Relaxed structures: NiPt

In NiPt, every Pt atom was replaced by Al or Pd. Each began in the structure of NiPt, and the atoms and the lattice relaxed within its symmetry.

NiPt (R-3m), spin-polarized, relaxed in PBE (VASP):
{"group": "R-3m", "cell": {"a": 2.703, "c": 25.804}, "sites": [["Ni", "6c", 0, 0, 0.1301], ["Pt", "6c", 0, 0, 0.381]]}

NiAl (R-3m), held on the lattice of NiPt, relaxed in PBE (VASP):
{"group": "R-3m", "cell": {"a": 2.703, "c": 25.804}, "sites": [["Al", "6c", 0, 0, 0.3836], ["Ni", "6c", 0, 0, 0.1261]]}
